Relaxed structures: Sc2Si2O7

In Sc2Si2O7, a fraction x of the Si atoms was replaced by Ti. Every composition used one cell of 11 atoms with 2 of these sites, and the atoms and the lattice relaxed.

Sc2Ti2O7 (C2/m), relaxed in PBEsol (VASP):
{"group": "C2/m", "cell": {"a": 6.344, "b": 8.876, "c": 5.164, "beta": 100.23}, "sites": [["O", "2c", 0, 0, 0.5], ["O", "4i", 0.0676, 0.5, 0.268], ["O", "8j", 0.2285, 0.1728, 0.1992], ["Sc", "4g", 0, 0.3127, 0], ["Ti", "4i", 0.2447, 0.5, 0.6054]]}
